Triclinic K2H4O2BrCl5 from first principles

This crystal was derived from KH2OBr3 (Pc; itself made from KH2OI3 by substitution) by replacing 83.3% of the Br by Cl in an ordered pattern.

How was it computed?
PBEsol: plane-wave DFT (VASP), gave the structure
HSE06@PBE: hybrid DFT (GPAW), at the PBEsol geometry

Computing times, on virtual CPUs of a shared server
Method | k-points | One run
PBEsol (VASP) | 7×3×3 | not given
HSE06@PBE (GPAW) | 4×2×2 | 2.9 min on 6 CPUs
One run is the wall time to compute the 14-atom cell from scratch, at fixed geometry with those k-points, plus any analysis of its bands, orbitals and charges, which differs between methods.

The cell's proportions changed by 45% as it relaxed. The formation energy's elemental references include the Br2 molecule.

What does the calculation predict?
Property | Method and value
Band gap (eV) | PBEsol gives 2.48, HSE06@PBE gives 3.77
Formation energy (eV/atom) | PBEsol gives −1.094
Volume per atom (Å³) | PBEsol gives 24.51

In PBEsol the gap is nearly direct; the valence edge is mainly Br p and Cl p; the conduction edge is mainly Cl p. The machine-learned potential MACE-MPA-0 has no result, as it relaxes the crystal to another structure.

Where are the atoms?
The crystal is triclinic (P1). Its primitive cell in extended XYZ format, in Å:
14
Lattice="4.186 0.0874 0.8215 0.1757 8.5967 0.15 -2.4073 0.0594 9.0671" pbc="T T T"
H 0.376 6.925 8.387
H 1.552 1.866 3.794
H 0.415 5.408 7.995
H 1.677 3.385 3.416
O 0.534 6.317 7.62
O 1.816 2.472 3.056
K -1.253 6.733 5.588
K 0.02 1.856 1.076
Cl 0.027 3.457 8.784
Cl 1.239 5.327 4.211
Cl 1.859 6.801 2.562
Cl 0.762 0.423 5.148
Cl 2.461 8.254 0.92
Br 0.397 1.938 6.964

K has 4 Cl at 3.15 to 3.19 and 2 O at 2.71 to 2.74 Å.